Relaxed structures: WHfO4

In WHfO4 at 8 GPa, every Hf atom was replaced by V, Mo or Ru. Each began in the structure of WHfO4, and the atoms and the lattice relaxed at 8 GPa within its symmetry.

WMoO4 (Cmmm), at 8 GPa, relaxed in PBEsol (doubtful):
{"group": "Cmmm", "cell": {"a": 6.906, "b": 6.928, "c": 2.659}, "sites": [["Mo", "2b", 0, 0.5, 0], ["O", "4h", 0.2208, 0.5, 0.5], ["O", "4i", 0, 0.2178, 0], ["W", "2d", 0, 0, 0.5]]}
